Relaxed structures: WP

The crystal structure of WP was changed from Pnma to I41md, rocksalt or wurtzite. The composition was held, and the atoms and the lattice relaxed within each structure's symmetry.

WP (Pnma), relaxed in MS1 (VASP):
{"group": "Pnma", "cell": {"a": 5.708, "b": 3.243, "c": 6.207}, "sites": [["P", "4c", 0.182, 0.25, 0.4345], ["W", "4c", 0.0135, 0.25, 0.8119]]}

WP (I41md), relaxed in r2SCAN (our DFT code):
{"group": "I4_1md", "cell": {"a": 3.22, "c": 11.173}, "sites": [["P", "4a", 0, 0, 0.5825], ["W", "4a", 0, 0, 0.0001]]}

WP (I41md), relaxed in MS1 (VASP):
{"group": "I4_1md", "cell": {"a": 3.216, "c": 11.122}, "sites": [["P", "4a", 0, 0, 0.5826], ["W", "4a", 0, 0, 0]]}

WP (Fm-3m), unstable to distortion according to a learned potential, relaxed in r2SCAN (our DFT code):
{"group": "Fm-3m", "cell": {"a": 4.942}, "sites": [["P", "4b", 0, 0, 0.5], ["W", "4a", 0, 0, 0]]}

WP (Fm-3m), unstable to distortion according to a learned potential, relaxed in MS1 (VASP):
{"group": "Fm-3m", "cell": {"a": 4.929}, "sites": [["P", "4b", 0, 0, 0.5], ["W", "4a", 0, 0, 0]]}

WP (P63/mmc), unstable to distortion according to a learned potential, relaxed in r2SCAN (our DFT code):
{"group": "P6_3/mmc", "cell": {"a": 4.068, "c": 4.925}, "sites": [["P", "2c", "1/3", "2/3", 0.25], ["W", "2d", "1/3", "2/3", 0.75]]}

WP (P63/mmc), unstable to distortion according to a learned potential, relaxed in PBEsol (our DFT code):
{"group": "P6_3/mmc", "cell": {"a": 4.058, "c": 4.894}, "sites": [["P", "2c", "1/3", "2/3", 0.25], ["W", "2d", "1/3", "2/3", 0.75]]}

WP (P63/mmc), unstable to distortion according to a learned potential, relaxed in MS1 (VASP):
{"group": "P6_3/mmc", "cell": {"a": 4.068, "c": 4.924}, "sites": [["P", "2c", "1/3", "2/3", 0.25], ["W", "2d", "1/3", "2/3", 0.75]]}
